Relaxed structures: Pb7S2Se3Te2

In Pb7S2Se3Te2, one Se atom in 6 (site 1 of 2) was replaced by Br, I or Bi. All runs used one cell of 28 atoms, in which the atoms and the lattice relaxed.

Pb7S2Se3Te2 (P-1), relaxed in LDA (CP2K):
{"group": "P-1", "cell": {"a": 4.277, "b": 7.415, "c": 12.82, "alpha": 95.73, "beta": 90.06, "gamma": 106.72}, "sites": [["Pb", "1d", 0.5, 0, 0], ["Pb", "2i", 0.0683, 0.137, 0.2898], ["Pb", "2i", 0.1966, 0.3939, 0.8408], ["Pb", "2i", 0.3572, 0.7147, 0.4276], ["S", "2i", 0.4384, 0.8766, 0.2156], ["Se", "1b", 0, 0, 0.5], ["Se", "2i", 0.287, 0.5737, 0.6372], ["Te", "2i", 0.1527, 0.3049, 0.0746]]}

Br substituting for Se (site 1 of 2) in Pb7S2Se3Te2 (P-1), 1 in 6, relaxed in r2SCAN (our DFT code):
28
Lattice="7.3711 2.2011 -0.0841 -0.0201 8.8725 0.0382 -1.4988 -4.3764 13.087" pbc="T T T"
Pb 7.348 4.423 -0.027
Te 2.116 4.466 0.998
Te 2.111 8.873 1.007
Pb 4.247 6.675 1.943
Pb 4.204 2.172 1.997
S 6.184 4.431 2.694
S 6.061 8.922 2.898
Pb 0.475 0.085 3.717
Pb 0.498 4.325 3.766
Se 2.584 2.265 4.744
Br 2.554 6.683 4.753
Pb 4.805 0.072 5.505
Pb 4.658 4.351 5.67
Se 6.589 2.245 6.472
Se -0.768 4.483 6.595
Pb 1.341 2.236 7.414
Pb 1.129 6.634 7.702
Se 3.244 0.051 8.344
Se 3.246 4.47 8.31
Pb 5.257 2.194 9.224
Pb 5.259 6.666 9.227
S -0.23 -2.165 10.189
S -0.303 2.3 10.341
Pb 1.664 0.04 10.971
Pb 1.605 4.467 11.019
Te 3.747 -2.156 12.071
Te 3.746 2.276 12.083
Pb -1.441 2.276 12.95

Br substituting for Se (site 1 of 2) in Pb7S2Se3Te2 (P-1), 1 in 6, relaxed in PBEsol (our DFT code):
28
Lattice="7.2657 2.1753 -0.0757 -0.0142 8.749 0.0248 -1.4618 -4.3353 12.8791" pbc="T T T"
Te 2.111 4.381 0.958
Te 2.107 8.746 0.96
Pb 4.21 6.589 1.932
Pb 4.151 2.158 2.013
S 6.071 4.365 2.684
S 6.061 8.758 2.728
Pb 0.511 0.096 3.658
Pb 0.494 4.281 3.704
Se 2.569 2.201 4.653
Br 2.527 6.571 4.68
Pb 4.677 0.079 5.478
Pb 4.633 4.296 5.523
Se -0.731 0.016 6.439
Se -0.74 4.396 6.462
Pb 1.262 2.22 7.363
Pb 1.137 6.555 7.568
Se 3.228 0.017 8.161
Se 3.216 4.395 8.17
Pb 5.207 2.223 9.085
Pb 5.186 6.574 9.096
S -0.248 -2.154 10.072
S -0.268 2.217 10.117
Pb 1.618 0.045 10.804
Pb 1.604 4.394 10.808
Te 3.692 -2.159 11.875
Te 3.699 2.216 11.878
Pb -1.463 -2.152 12.872
Pb -1.461 2.233 12.88

Br substituting for Se (site 1 of 2) in Pb7S2Se3Te2 (P-1), 1 in 6, relaxed in HSE06 (our DFT code):
28
Lattice="7.3005 2.2363 -0.0607 0.0189 8.8817 -0.0366 -1.426 -4.4983 13.2187" pbc="T T T"
Pb 7.281 4.464 0
Te 2.107 4.473 0.987
Te 2.118 8.877 0.952
Pb 4.227 6.689 1.901
Pb 4.153 2.184 2.006
S 6.141 4.44 2.721
S 6.019 8.933 2.924
Pb 0.463 0.052 3.738
Pb 0.516 4.31 3.748
Br 2.618 6.655 4.73
Se 2.596 2.235 4.78
Pb 4.776 0.06 5.572
Pb 4.655 4.312 5.705
Se 6.596 6.662 6.547
Se 6.571 2.218 6.558
Pb 1.386 2.193 7.468
Pb 1.195 6.582 7.707
Se 3.284 4.41 8.375
Se 3.244 -0.005 8.454
Pb 5.267 2.143 9.314
Pb 5.303 6.623 9.281
S -0.142 -2.27 10.256
S -0.214 2.213 10.385
Pb 1.723 -0.05 11.07
Pb 1.686 4.399 11.095
Te 3.774 -2.242 12.214
Te 3.796 2.187 12.18
Pb -1.331 2.165 12.971

Br substituting for Se (site 1 of 2) in Pb7S2Se3Te2 (P-1), 1 in 6, relaxed in LDA (CP2K):
28
Lattice="7.1896 2.1397 -0.087 -0.0095 8.5903 0.016 -1.467 -4.2698 12.6777" pbc="T T T"
Te 2.082 4.302 0.935
Te 2.082 8.589 0.934
Pb 4.162 6.475 1.891
Pb 4.105 2.12 1.964
S 6.013 4.287 2.623
S 5.984 8.6 2.673
Pb 0.511 0.098 3.605
Pb 0.493 4.201 3.641
Se 2.525 2.158 4.581
Br 2.494 6.448 4.61
Pb 4.63 0.077 5.365
Pb 4.586 4.212 5.414
Se -0.731 0.01 6.34
Se -0.742 4.306 6.354
Pb 1.253 2.176 7.239
Pb 1.125 6.428 7.443
Se 3.182 0.008 8.021
Se 3.179 4.308 8.024
Pb 5.133 2.173 8.926
Pb 5.121 6.453 8.929
S -0.264 -2.127 9.925
S -0.292 2.166 9.972
Pb 1.585 0.033 10.625
Pb 1.569 4.304 10.627
Te 3.637 -2.131 11.681
Te 3.645 2.166 11.685
Pb 5.719 0.016 12.578
Pb -1.46 2.178 12.654

I substituting for Se (site 1 of 2) in Pb7S2Se3Te2 (P-1), 1 in 6, relaxed in r2SCAN (our DFT code):
28
Lattice="7.3857 2.2137 -0.0744 -0.0165 8.9108 0.0364 -1.4852 -4.399 13.1676" pbc="T T T"
Te 2.1 4.498 1.01
Te 2.089 8.923 1.003
Pb 4.258 6.695 1.875
Pb 4.183 2.18 2.003
S 6.12 4.463 2.699
S 6.065 8.993 2.954
Pb 0.411 0.129 3.689
Pb 0.454 4.286 3.766
Se 2.618 2.302 4.781
I 2.576 6.72 4.804
Pb 4.904 0.115 5.557
Pb 4.724 4.305 5.745
Se -0.679 0.036 6.635
Se -0.73 4.527 6.66
Pb 1.392 2.238 7.449
Pb 1.12 6.624 7.84
Se 3.277 0.072 8.426
Se 3.299 4.477 8.382
Pb 5.275 2.176 9.276
Pb 5.278 6.667 9.291
S -0.249 -2.179 10.331
S -0.278 2.335 10.416
Pb 1.696 0.031 11.042
Pb 1.612 4.469 11.089
Te 3.775 2.295 12.117
Te 3.76 -2.159 12.155
Pb -1.419 2.286 12.99
Pb 5.874 0.042 13.072

I substituting for Se (site 1 of 2) in Pb7S2Se3Te2 (P-1), 1 in 6, relaxed in PBEsol (our DFT code):
28
Lattice="7.2806 2.1895 -0.0716 -0.0049 8.7747 0.0078 -1.4542 -4.3749 12.9466" pbc="T T T"
Te 2.085 8.779 0.939
Te 2.098 4.395 0.956
Pb 4.234 6.633 1.848
Pb 4.135 2.158 2.014
S 6.001 4.388 2.688
S 6.052 8.783 2.764
Pb 0.463 0.148 3.641
Pb 0.442 4.248 3.689
Se 2.582 2.203 4.676
I 2.552 6.585 4.698
Pb 4.773 0.118 5.516
Pb 4.714 4.249 5.576
Se -0.627 -0.002 6.502
Se -0.71 4.399 6.498
Pb 1.322 2.22 7.386
Pb 1.15 6.544 7.683
Se 3.26 0.006 8.216
Se 3.267 4.389 8.215
Pb 5.243 2.206 9.118
Pb 5.209 6.578 9.137
S -0.268 -2.186 10.186
S -0.258 2.204 10.186
Pb 1.637 0.023 10.856
Pb 1.62 4.379 10.855
Te 3.697 -2.189 11.941
Te 3.722 2.207 11.879
Pb 5.813 0.012 12.831
Pb -1.438 2.21 12.885

I substituting for Se (site 1 of 2) in Pb7S2Se3Te2 (P-1), 1 in 6, relaxed in HSE06 (our DFT code):
28
Lattice="7.3121 2.243 -0.0523 0.0158 8.9198 -0.0268 -1.4165 -4.5025 13.2759" pbc="T T T"
Pb 7.292 4.469 -0.054
Te 2.088 4.502 1.004
Te 2.098 8.92 0.956
Pb 4.236 6.705 1.845
Pb 4.133 2.195 2.01
S 6.085 4.466 2.709
S 6.02 8.997 2.974
Pb 0.407 0.093 3.71
Pb 0.465 4.284 3.749
Se 2.623 2.269 4.811
I 2.61 6.699 4.78
Pb 4.865 0.097 5.615
Pb 4.7 4.286 5.784
Se -0.642 -0.009 6.674
Se -0.68 4.47 6.667
Pb 1.429 2.201 7.496
Pb 1.181 6.598 7.835
Se 3.324 4.436 8.439
Se 3.269 0.012 8.519
Pb 5.308 6.643 9.338
Pb 5.287 2.143 9.357
S -0.16 -2.265 10.38
S -0.197 2.249 10.447
Pb 1.742 -0.04 11.126
Pb 1.685 4.411 11.157
Te 3.819 2.215 12.198
Te 3.781 -2.238 12.274
Pb -1.321 2.193 13.007

I substituting for Se (site 1 of 2) in Pb7S2Se3Te2 (P-1), 1 in 6, relaxed in LDA (CP2K):
28
Lattice="7.2035 2.152 -0.0792 -0.0046 8.6229 0.0059 -1.4537 -4.3021 12.7574" pbc="T T T"
Te 2.064 4.32 0.938
Te 2.053 8.63 0.916
Pb 4.176 6.517 1.809
Pb 4.087 2.119 1.967
S 5.941 4.311 2.634
S 5.976 8.636 2.715
Pb 0.463 0.143 3.587
Pb 0.444 4.169 3.635
Se 2.538 2.164 4.611
I 2.523 6.47 4.631
Pb 4.729 0.109 5.419
Pb 4.662 4.174 5.486
Se -0.628 -0.004 6.408
Se -0.716 4.319 6.403
Pb 1.317 2.176 7.272
Pb 1.142 6.428 7.573
Se 3.212 0.004 8.094
Se 3.231 4.31 8.085
Pb 5.18 2.167 8.973
Pb 5.152 6.463 8.99
S -0.28 -2.148 10.047
S -0.283 2.164 10.049
Pb 1.609 0.019 10.692
Pb 1.588 4.307 10.686
Te 3.668 2.168 11.7
Te 3.642 -2.153 11.762
Pb 5.726 0.013 12.64
Pb -1.443 2.167 12.69

Bi substituting for Se (site 1 of 2) in Pb7S2Se3Te2 (P-1), 1 in 6, relaxed in r2SCAN (our DFT code):
28
Lattice="7.3284 2.2038 0.0278 -0.0126 8.8569 0.0388 -1.2939 -4.3687 13.1928" pbc="T T T"
Pb 7.276 4.396 0.135
Pb 7.265 8.853 0.217
Te 2.088 4.373 0.952
Te 2.057 8.833 0.991
Pb 4.189 2.253 2.118
Pb 4.272 6.647 2.073
S 6.033 4.41 2.713
S 6.101 8.776 2.794
Pb 0.547 4.463 3.841
Pb 0.675 0.145 3.901
Se 2.679 2.196 4.747
Bi 2.642 6.645 4.771
Pb 4.638 0.085 5.749
Pb 4.689 4.475 5.809
Se -0.625 4.415 6.603
Se -0.518 -0.004 6.68
Pb 1.308 2.275 7.639
Pb 1.295 6.723 7.757
Se 3.409 -0.011 8.416
Se 3.434 4.425 8.452
Pb 5.44 2.349 9.419
Pb 5.397 6.718 9.427
S -0.041 2.217 10.233
S -0.049 -2.198 10.262
Pb 1.799 0.068 11.163
Pb 1.788 4.5 11.2
Te 3.908 -2.212 12.174
Te 3.904 2.238 12.202

Bi substituting for Se (site 1 of 2) in Pb7S2Se3Te2 (P-1), 1 in 6, relaxed in PBEsol (our DFT code):
28
Lattice="7.2309 2.1762 0.0253 -0.0039 8.718 0.0092 -1.2713 -4.3446 12.9619" pbc="T T T"
Pb 0.001 2.168 0.002
Pb 7.225 8.729 0.044
Te 2.09 4.357 0.942
Te 2.074 8.721 0.969
Pb 4.231 6.533 2.039
Pb 4.156 2.18 2.072
S 5.974 4.36 2.742
S 6.034 8.726 2.782
Pb 0.577 4.32 3.738
Pb 0.569 0.047 3.752
Se 2.62 2.189 4.706
Bi 2.603 6.558 4.699
Pb 4.668 0.04 5.568
Pb 4.633 4.331 5.593
Se -0.593 4.368 6.499
Se -0.514 -0.001 6.559
Pb 1.346 2.175 7.448
Pb 1.278 6.531 7.589
Se 3.38 0.014 8.279
Se 3.379 4.355 8.3
Pb 5.337 2.202 9.225
Pb 5.32 6.518 9.224
S -0.106 -2.165 10.192
S -0.091 2.203 10.165
Pb 1.776 0.016 10.907
Pb 1.767 4.361 10.936
Te 3.837 -2.166 11.996
Te 3.852 2.191 11.996

Bi substituting for Se (site 1 of 2) in Pb7S2Se3Te2 (P-1), 1 in 6, relaxed in HSE06 (our DFT code):
28
Lattice="7.3138 2.2039 0.0219 -0.0063 8.8363 0.0411 -1.3059 -4.3562 13.2015" pbc="T T T"
Pb 7.264 4.386 0.14
Pb 7.241 8.83 0.24
Te 2.09 4.358 0.957
Te 2.069 8.799 0.987
Pb 4.171 2.244 2.111
Pb 4.253 6.627 2.068
S 6.036 4.379 2.713
S 6.085 8.747 2.787
Pb 0.529 4.459 3.843
Pb 0.682 0.175 3.908
Se 2.674 2.195 4.741
Bi 2.634 6.62 4.761
Pb 4.594 0.087 5.76
Pb 4.687 4.474 5.826
Se -0.632 4.395 6.608
Se -0.542 0.021 6.661
Pb 1.297 2.288 7.655
Pb 1.291 6.741 7.732
Se 3.381 -0.015 8.421
Se 3.422 4.426 8.458
Pb 5.416 2.368 9.429
Pb 5.395 6.721 9.442
S -0.041 2.207 10.219
S -0.036 -2.203 10.256
Pb 1.788 0.072 11.181
Pb 1.787 4.505 11.213
Te 3.894 -2.206 12.182
Te 3.9 2.229 12.199

Bi substituting for Se (site 1 of 2) in Pb7S2Se3Te2 (P-1), 1 in 6, relaxed in LDA (CP2K):
28
Lattice="7.1257 2.1371 0.0179 -0.0083 8.5758 0.0144 -1.2658 -4.2653 12.7839" pbc="T T T"
Pb 7.122 4.271 0.024
Pb 7.1 8.582 0.069
Te 2.056 4.282 0.93
Te 2.036 8.575 0.952
Pb 4.094 2.154 2.048
Pb 4.161 6.428 2.014
S 5.89 4.283 2.702
S 5.956 8.575 2.725
Pb 0.578 0.051 3.709
Pb 0.564 4.266 3.706
Se 2.592 2.15 4.628
Bi 2.569 6.447 4.626
Pb 4.555 0.044 5.519
Pb 4.537 4.264 5.534
Se -0.586 4.294 6.41
Se -0.512 0.001 6.454
Pb 1.287 2.152 7.365
Pb 1.252 6.431 7.458
Se 3.335 0.018 8.162
Se 3.326 4.281 8.181
Pb 5.245 2.167 9.091
Pb 5.224 6.431 9.102
S -0.086 2.168 9.999
S -0.125 -2.131 10.057
Pb 1.728 0.025 10.771
Pb 1.724 4.299 10.786
Te 3.779 -2.13 11.817
Te 3.787 2.155 11.805
